Crystal record: Hf2PtTe6 (P-3m1)

Hf2PtTe6 was derived from Hf2PtS6 (P-3m1; itself made from HfS2 by substitution) by replacing S by Te.

Our DFT code relaxed the cell in r2SCAN+D3(BJ), with our DFT code's soft PAW datasets, plane waves to 500 eV, Gaussian smearing of 0.1 eV. That geometry also served for LDA (Quantum ESPRESSO). A copy was also relaxed with the hybrid HSE06+D3(BJ) (our DFT code) and rVV10 (our DFT code).

Computing times, on virtual CPUs of a shared AMD EPYC server
Method | k-points | One run
r2SCAN+D3(BJ) (our DFT code) | 9×9×2 | 59 s on 1 CPU
r2SCAN+D3(BJ) (VASP) | 9×9×2 | not given
rVV10 (our DFT code) | 9×9×2 | 43 s on 1 CPU
LDA (Quantum ESPRESSO) | 9×9×2 | not given
MS0 (VASP) | 9×9×2 | not given
SCAN (GPAW) | 9×9×2 | not given
HISS (our DFT code) | 5×5×1 | 47 s on 2 CPUs
HSE06+D3(BJ) (our DFT code) | 9×9×2 | 54 s on 8 CPUs
One run is the wall time to compute the 9-atom cell from scratch, at fixed geometry with those k-points, plus any analysis of its bands, orbitals and charges, which differs between methods.

HSE06+D3(BJ) (our DFT code): In tests on layered crystals, this functional made a layer's own lattice about 1% too small, and put the layers about 3% too close. HSE06+D3(BJ) tends to make a metal's bands too wide and its moments too large, so a GGA is often nearer to measurement. The density of states is a broadened average over interpolated bands, and can be 20% or more from the value at the Fermi level itself.

The crystal is trigonal (P-3m1). Its primitive cell in extended XYZ format, in Å:
9
Lattice="1.9916 0 3.4495 1.9916 0 -3.4495 0 19.0895 0" pbc="T T T"
Te 1.992 4.449 1.15
Te 1.992 1.382 -1.15
Te 1.992 11.163 1.15
Te 1.992 7.927 -1.15
Te 1.992 17.708 1.15
Te 1.992 14.64 -1.15
Hf 0 6.192 0
Hf 0 12.897 0
Pt 0 0 0

Property | r2SCAN+D3(BJ) | HSE06+D3(BJ) | rVV10 | LDA
Formation energy (eV/atom) | −0.792 | −0.816 | −0.613 | n/a
Volume per atom (Å³) | 29.14 | 26.63 | 30.04 | n/a
Bulk modulus (GPa) | n/a | n/a | 35 | n/a
Density of states at E_F (states/eV per atom) | 0.20 | 0.20 | 0.28 | 0.29
Shear modulus (GPa) | n/a | n/a | 21 | n/a
Highest phonon at Γ (cm⁻¹) | 188 | n/a | 174 | n/a

It has no band gap in r2SCAN+D3(BJ), and the states at the Fermi level are mainly Hf d and Te p. It has none in HSE06+D3(BJ) either.

At 0 K, r2SCAN+D3(BJ) finds no imaginary vibration at the zone centre.